Relaxed structures: K2AlF6

The outermost plane of K on both faces of a (10-10) film of K2AlF6 was replaced by Na, Rb or Cs. The film has 18 atoms in its cell. They relaxed, at the in-plane lattice that an earlier step gave it.

A (10-10) film of K2AlF6, about 10 Å thick (on the ordered crystal's own axes), relaxed in PBEsol (Quantum ESPRESSO):
18
Lattice="5.605 0 0 0 4.5988 0 0 0 21.0902" pbc="T T F"
F 2.803 1.04 6.653
K 0 1.426 6.733
F 1.469 3.601 7.301
F 4.136 3.601 7.301
Al 2.803 4.533 8.069
F 1.516 0.921 8.893
F 4.089 0.921 8.893
F 2.803 3.455 9.52
K 0 3.256 9.795
K 2.803 1.343 11.295
F 0 1.144 11.57
F 1.287 3.678 12.197
F 4.318 3.678 12.197
Al 0 0.066 13.021
F 1.334 0.998 13.789
F 4.271 0.998 13.789
K 2.803 3.173 14.357
F 0 3.559 14.437

A (10-10) film of K2AlF6, about 10 Å thick (on the ordered crystal's own axes), relaxed in LDA (our DFT code):
18
Lattice="5.605 0 0 0 4.5988 0 0 0 21.0902" pbc="T T F"
F 2.803 0.985 6.805
K 0 1.403 6.95
F 1.469 3.553 7.474
F 4.136 3.553 7.474
Al 2.803 4.492 8.202
F 1.526 0.898 8.997
F 4.079 0.898 8.997
F 2.803 3.444 9.651
K 0 3.241 9.814
K 2.803 1.358 11.277
F 0 1.154 11.44
F 1.277 3.701 12.093
F 4.328 3.701 12.093
Al 0 0.107 12.889
F 1.333 1.045 13.616
F 4.272 1.045 13.616
K 2.803 3.196 14.14
F 0 3.614 14.286

A (10-10) film of K2AlF6, about 10 Å thick (on the ordered crystal's own axes), relaxed in r2SCAN (our DFT code):
18
Lattice="5.605 0 0 0 4.5988 0 0 0 21.0902" pbc="T T F"
F 2.803 1.05 6.675
K 0 1.427 6.733
F 1.475 3.61 7.321
F 4.131 3.61 7.321
Al 2.803 4.543 8.087
F 1.518 0.933 8.904
F 4.087 0.933 8.904
F 2.803 3.469 9.534
K 0 3.239 9.782
K 2.803 1.36 11.309
F 0 1.13 11.557
F 1.284 3.666 12.186
F 4.321 3.666 12.186
Al 0 0.055 13.003
F 1.328 0.989 13.769
F 4.277 0.989 13.769
K 2.803 3.172 14.357
F 0 3.549 14.415

A (10-10) film of K2AlF6, about 10 Å thick (on the ordered crystal's own axes), relaxed in WC (SIESTA):
18
Lattice="5.605 0 0 0 4.5988 0 0 0 21.0902" pbc="T T F"
F 2.803 1.038 6.617
K 0 1.393 6.72
F 1.453 3.596 7.296
F 4.152 3.596 7.296
Al 2.803 4.541 8.069
F 1.502 0.946 8.89
F 4.103 0.946 8.89
F 2.803 3.474 9.551
K 0 3.307 9.791
K 2.803 1.292 11.299
F 0 1.125 11.539
F 1.301 3.653 12.201
F 4.304 3.653 12.201
Al 0 0.058 13.021
F 1.349 1.003 13.794
F 4.256 1.003 13.794
K 2.803 3.206 14.371
F 0 3.561 14.473

A (10-10) film of K2AlF6, about 10 Å thick (on the ordered crystal's own axes), with Na for the outermost K, relaxed in PBEsol (Quantum ESPRESSO):
18
Lattice="5.605 0 0 0 4.5988 0 0 0 20.7954" pbc="T T F"
F 2.803 0.521 6.357
Na 0 1.478 6.968
F 1.473 3.193 7.342
F 4.132 3.193 7.342
Al 2.803 4.263 7.912
F 1.505 0.774 8.56
F 4.1 0.774 8.56
F 2.803 3.467 9.538
K 0 3.357 9.79
K 2.803 1.242 11.006
F 0 1.132 11.258
F 1.297 3.825 12.235
F 4.308 3.825 12.235
Al 0 0.336 12.883
F 1.33 1.406 13.454
F 4.275 1.406 13.454
Na 2.803 3.121 13.827
F 0 4.078 14.439

A (10-10) film of K2AlF6, about 10 Å thick (on the ordered crystal's own axes), with Na for the outermost K, relaxed in LDA (our DFT code):
18
Lattice="5.605 0 0 0 4.5988 0 0 0 20.7954" pbc="T T F"
F 2.803 0.297 6.461
Na 0 1.425 7.165
F 1.48 3.03 7.547
F 4.125 3.03 7.547
Al 2.803 4.125 8.03
F 1.517 0.662 8.615
F 4.088 0.662 8.615
F 2.803 3.425 9.679
K 0 3.398 9.851
K 2.803 1.201 10.944
F 0 1.174 11.116
F 1.285 3.937 12.18
F 4.32 3.937 12.18
Al 0 0.474 12.765
F 1.323 1.569 13.248
F 4.282 1.569 13.248
Na 2.803 3.173 13.631
F 0 4.302 14.334

A (10-10) film of K2AlF6, about 10 Å thick (on the ordered crystal's own axes), with Na for the outermost K, relaxed in r2SCAN (our DFT code):
18
Lattice="5.605 0 0 0 4.5988 0 0 0 20.7954" pbc="T T F"
F 2.803 0.588 6.382
Na 0 1.54 6.977
F 1.477 3.252 7.355
F 4.128 3.252 7.355
Al 2.803 4.324 7.926
F 1.505 0.836 8.572
F 4.1 0.836 8.572
F 2.803 3.523 9.542
K 0 3.319 9.768
K 2.803 1.279 11.028
F 0 1.076 11.254
F 1.297 3.762 12.224
F 4.308 3.762 12.224
Al 0 0.275 12.869
F 1.326 1.347 13.44
F 4.279 1.347 13.44
Na 2.803 3.059 13.819
F 0 4.011 14.414

A (10-10) film of K2AlF6, about 10 Å thick (on the ordered crystal's own axes), with Na for the outermost K, relaxed in WC (SIESTA):
18
Lattice="5.605 0 0 0 4.5988 0 0 0 20.7954" pbc="T T F"
F 2.803 0.706 6.383
Na 0 1.463 6.939
F 1.452 3.305 7.263
F 4.153 3.305 7.263
Al 2.803 4.342 7.908
F 1.49 0.83 8.616
F 4.115 0.83 8.616
F 2.803 3.459 9.51
K 0 3.366 9.758
K 2.803 1.233 11.038
F 0 1.14 11.286
F 1.313 3.769 12.18
F 4.292 3.769 12.18
Al 0 0.256 12.888
F 1.35 1.293 13.532
F 4.255 1.293 13.532
Na 2.803 3.136 13.856
F 0 3.893 14.412

A (10-10) film of K2AlF6, about 10 Å thick (on the ordered crystal's own axes), with Rb for the outermost K, relaxed in PBEsol (Quantum ESPRESSO):
18
Lattice="5.605 0 0 0 4.5988 0 0 0 20.7954" pbc="T T F"
Rb 0 1.435 6.388
F 2.803 1.063 6.499
F 1.478 3.636 7.166
F 4.127 3.636 7.166
Al 2.803 4.576 7.935
F 1.52 0.964 8.755
F 4.085 0.964 8.755
F 2.803 3.496 9.385
K 0 3.239 9.617
K 2.803 1.36 11.178
F 0 1.103 11.41
F 1.283 3.635 12.041
F 4.322 3.635 12.041
Al 0 0.023 12.861
F 1.324 0.963 13.63
F 4.281 0.963 13.63
F 0 3.536 14.297
Rb 2.803 3.164 14.407

A (10-10) film of K2AlF6, about 10 Å thick (on the ordered crystal's own axes), with Rb for the outermost K, relaxed in LDA (our DFT code):
18
Lattice="5.605 0 0 0 4.5988 0 0 0 20.7954" pbc="T T F"
Rb 0 1.407 6.624
F 2.803 1.037 6.669
F 1.48 3.607 7.313
F 4.125 3.607 7.313
Al 2.803 4.536 8.065
F 1.53 0.925 8.877
F 4.075 0.925 8.877
F 2.803 3.454 9.489
K 0 3.21 9.635
K 2.803 1.389 11.16
F 0 1.145 11.307
F 1.273 3.674 11.919
F 4.332 3.674 11.919
Al 0 0.062 12.73
F 1.323 0.992 13.483
F 4.283 0.992 13.483
F 0 3.562 14.126
Rb 2.803 3.192 14.172

A (10-10) film of K2AlF6, about 10 Å thick (on the ordered crystal's own axes), with Rb for the outermost K, relaxed in r2SCAN (our DFT code):
18
Lattice="5.605 0 0 0 4.5988 0 0 0 20.7954" pbc="T T F"
Rb 0 1.431 6.38
F 2.803 1.062 6.519
F 1.485 3.635 7.185
F 4.12 3.635 7.185
Al 2.803 4.577 7.952
F 1.522 0.966 8.764
F 4.083 0.966 8.764
F 2.803 3.5 9.399
K 0 3.224 9.61
K 2.803 1.375 11.186
F 0 1.098 11.397
F 1.28 3.633 12.032
F 4.325 3.633 12.032
Al 0 0.022 12.844
F 1.317 0.964 13.611
F 4.288 0.964 13.611
F 0 3.537 14.277
Rb 2.803 3.168 14.416

A (10-10) film of K2AlF6, about 10 Å thick (on the ordered crystal's own axes), with Rb for the outermost K, relaxed in WC (SIESTA):
18
Lattice="5.605 0 0 0 4.5988 0 0 0 20.7954" pbc="T T F"
F 2.803 1.03 6.448
Rb 0 1.391 6.374
F 1.464 3.606 7.17
F 4.141 3.606 7.17
Al 2.803 4.57 7.931
F 1.506 0.983 8.739
F 4.099 0.983 8.739
F 2.803 3.516 9.424
K 0 3.299 9.62
K 2.803 1.3 11.176
F 0 1.083 11.371
F 1.296 3.616 12.057
F 4.309 3.616 12.057
Al 0 0.029 12.864
F 1.339 0.993 13.625
F 4.266 0.993 13.625
F 0 3.569 14.347
Rb 2.803 3.208 14.421

A (10-10) film of K2AlF6, about 10 Å thick (on the ordered crystal's own axes), with Cs for the outermost K, relaxed in PBEsol (Quantum ESPRESSO):
18
Lattice="5.605 0 0 0 4.5988 0 0 0 20.7954" pbc="T T F"
Cs 0 1.416 6.114
F 2.803 0.89 6.4
F 1.477 3.568 7.284
F 4.128 3.568 7.284
Al 2.803 4.572 7.958
F 1.531 1.043 8.675
F 4.075 1.043 8.675
F 2.803 3.632 9.499
K 0 3.213 9.62
K 2.803 1.386 11.175
F 0 0.967 11.297
F 1.272 3.556 12.12
F 4.333 3.556 12.12
Al 0 0.027 12.838
F 1.325 1.031 13.512
F 4.28 1.031 13.512
F 0 3.709 14.395
Cs 2.803 3.182 14.681

A (10-10) film of K2AlF6, about 10 Å thick (on the ordered crystal's own axes), with Cs for the outermost K, relaxed in LDA (our DFT code):
18
Lattice="5.605 0 0 0 4.5988 0 0 0 20.7954" pbc="T T F"
Cs 0 1.396 6.355
F 2.803 0.869 6.559
F 1.48 3.555 7.44
F 4.125 3.555 7.44
Al 2.803 4.552 8.09
F 1.547 1.035 8.793
F 4.058 1.035 8.793
F 2.803 3.623 9.614
K 0 3.173 9.654
K 2.803 1.425 11.142
F 0 0.976 11.181
F 1.256 3.564 12.002
F 4.349 3.564 12.002
Al 0 0.047 12.705
F 1.322 1.043 13.355
F 4.283 1.043 13.355
F 0 3.73 14.237
Cs 2.803 3.203 14.44

A (10-10) film of K2AlF6, about 10 Å thick (on the ordered crystal's own axes), with Cs for the outermost K, relaxed in r2SCAN (our DFT code):
18
Lattice="5.605 0 0 0 4.5988 0 0 0 20.7954" pbc="T T F"
Cs 0 1.41 6.076
F 2.803 0.883 6.42
F 1.486 3.561 7.303
F 4.119 3.561 7.303
Al 2.803 4.57 7.973
F 1.532 1.042 8.681
F 4.073 1.042 8.681
F 2.803 3.637 9.512
K 0 3.202 9.62
K 2.803 1.397 11.175
F 0 0.962 11.283
F 1.27 3.557 12.115
F 4.335 3.557 12.115
Al 0 0.029 12.822
F 1.317 1.038 13.492
F 4.288 1.038 13.492
F 0 3.715 14.375
Cs 2.803 3.189 14.719

A (10-10) film of K2AlF6, about 10 Å thick (on the ordered crystal's own axes), with Cs for the outermost K, relaxed in WC (SIESTA):
18
Lattice="5.605 0 0 0 4.5988 0 0 0 20.7954" pbc="T T F"
Cs 0 1.365 6.12
F 2.803 0.922 6.392
F 1.467 3.561 7.244
F 4.138 3.561 7.244
Al 2.803 4.565 7.95
F 1.512 1.024 8.695
F 4.093 1.024 8.695
F 2.803 3.589 9.494
K 0 3.278 9.615
K 2.803 1.321 11.18
F 0 1.01 11.301
F 1.291 3.575 12.1
F 4.314 3.575 12.1
Al 0 0.034 12.845
F 1.336 1.038 13.552
F 4.269 1.038 13.552
F 0 3.677 14.403
Cs 2.803 3.233 14.676
